Relaxed structures: PtFe

Films of PtFe with (10-10) faces were cut to different thicknesses. Each has the bulk's composition, and bare surfaces. Indices refer to the conventional cell of the ordered crystal (R-3m). On the cubic axes of the simpler crystal in which Fe and Pt aren't told apart, (10-10) is of the type {211}. The in-plane lattice was held at the bulk's, and all atoms relaxed.

The (10-10) surface of PtFe (R-3m), 3.9 Å film, spin-polarized, relaxed in PBE:
10
Lattice="13.1425 0.0007 0 -0.0002 2.7279 0 0 0 16.15" pbc="T T F"
Pt 10.944 1.364 6.589
Fe 4.331 1.364 6.77
Pt 2.114 0 7.17
Fe 8.826 0.001 7.451
Fe 0 1.364 8.075
Pt 6.571 1.364 8.075
Fe 4.316 0 8.699
Pt 11.029 0.001 8.98
Fe 8.811 1.365 9.38
Pt 2.199 1.364 9.561

The (10-10) surface of PtFe (R-3m), 4.7 Å film, spin-polarized, relaxed in PBE:
12
Lattice="13.1425 0.0007 0 -0.0002 2.7279 0 0 0 16.9375" pbc="T T F"
Pt 10.93 1.365 6.683
Fe 4.341 1.364 6.776
Pt 2.185 0 7.281
Fe 8.832 0 7.405
Pt 6.633 1.365 7.807
Fe 13.128 1.365 8.147
Fe 4.395 0 8.79
Pt 10.891 0.001 9.131
Fe 8.691 1.365 9.533
Pt 2.196 1.364 9.657
Fe 0.04 0 10.162
Pt 6.594 0 10.254

The (10-10) surface of PtFe (R-3m), 5.5 Å film, spin-polarized, relaxed in PBE:
14
Lattice="13.1425 0.0007 0 -0.0002 2.7279 0 0 0 17.725" pbc="T T F"
Pt 10.82 1.364 6.512
Fe 4.31 1.365 6.773
Pt 2.174 0 7.437
Fe 8.769 2.727 7.384
Pt 6.594 1.364 7.855
Fe 0.008 1.364 8.126
Fe 4.381 0 8.862
Pt 10.952 0.001 8.862
Fe 8.754 1.365 9.599
Pt 2.168 1.365 9.87
Pt 6.588 0.001 10.288
Fe 13.136 0.002 10.341
Fe 4.452 1.364 10.952
Pt 11.085 1.366 11.213

The (10-10) surface of PtFe (R-3m), 6.3 Å film, spin-polarized, relaxed in PBE:
16
Lattice="13.1425 0.0007 0 -0.0002 2.7279 0 0 0 18.5125" pbc="T T F"
Pt 10.803 1.365 6.548
Fe 4.42 1.365 6.783
Pt 2.228 0.001 7.211
Fe 8.801 0.001 7.489
Fe 0.008 1.365 7.873
Pt 6.614 1.364 8.026
Fe 4.325 0 8.846
Pt 11.148 2.728 8.925
Pt 1.995 1.365 9.588
Fe 8.818 1.365 9.666
Pt 6.529 0.001 10.486
Fe 13.135 2.728 10.64
Fe 4.342 1.364 11.024
Pt 10.915 1.364 11.302
Fe 8.723 0 11.729
Pt 2.34 0 11.965
